Computed properties of Rb2LuGaBr6 (R-3)

Rb2LuGaBr6 was modelled from Rb2ScGaBr6 (R-3) by replacing Sc by Lu.

Method
r2SCAN: meta-GGA DFT (our DFT code), gave the structure
HSE06: hybrid DFT (our DFT code), relaxed for itself
PBEsol: plane-wave DFT (our DFT code), relaxed for itself

Computing times, on virtual CPUs of a shared AMD EPYC server
Method | k-points | One run
r2SCAN (our DFT code) | 4×4×4 | 57 s on 1 CPU
PBEsol (our DFT code) | 4×4×4 | 29 s on 1 CPU
revTPSS (VASP) | 4×4×4 | not given
DD-r2SCANH (VASP) | 3×3×3 | not given
HSE06 (our DFT code) | 2×2×2 | 48 s on 1 CPU
One run is the wall time to compute the 10-atom cell from scratch, at fixed geometry with those k-points, plus any analysis of its bands, orbitals and charges, which differs between methods. One run of DD-r2SCANH (VASP) leaves out the run for its permittivity. Semilocal runs correct the energies, forces and stresses of HSE06 (our DFT code) for a coarse k-mesh, and a single run's time leaves them out.

The formation energy's elemental references include the Br2 molecule. The HSE06 k-mesh is coarse, which can put its gap about 0.05 eV off.

Properties
Property | Method and value
Band gap (eV) | r2SCAN gives 3.68, HSE06 gives 4.36, PBEsol gives 3.08
Formation energy (eV/atom) | r2SCAN gives −1.873, HSE06 gives −1.767, PBEsol gives −1.680
Volume per atom (Å³) | r2SCAN gives 36.23, HSE06 gives 37.45, PBEsol gives 34.87
Harmonic-mean electron mass (m_e) | r2SCAN gives 0.680, HSE06 gives 0.645, PBEsol gives 0.634
Long-wavelength refractive index | r2SCAN gives 1.82, PBEsol gives 1.92
Highest TO phonon at Γ (cm⁻¹) | r2SCAN gives 172, HSE06 gives 167, PBEsol gives 170

In r2SCAN the valence edge is mainly Br p and Ga s; the conduction edge is mainly Ga p and Lu d.

Stability
At 0 K, r2SCAN finds no imaginary vibration at the zone centre, though PBEsol finds it unstable against strain.

Structure
The crystal is trigonal (R-3). Its primitive cell in POSCAR format:
Rb2LuGaBr6
1.0
4.0875 2.3599 6.2593
-4.0875 2.3599 6.2593
0 -4.7198 6.2593
Lu Ga Br Rb
1 1 6 2
Direct
0 0 0
0.5 0.5 0.5
0.7784 0.1591 0.313
0.2216 0.8409 0.687
0.313 0.7784 0.1591
0.687 0.2216 0.8409
0.1591 0.313 0.7784
0.8409 0.687 0.2216
0.2447 0.2447 0.2447
0.7553 0.7553 0.7553

Rb has 6 Br at 3.47 to 3.77 Å; Lu has 6 Br at 2.74 Å; Ga has 6 Br at 3.06 Å.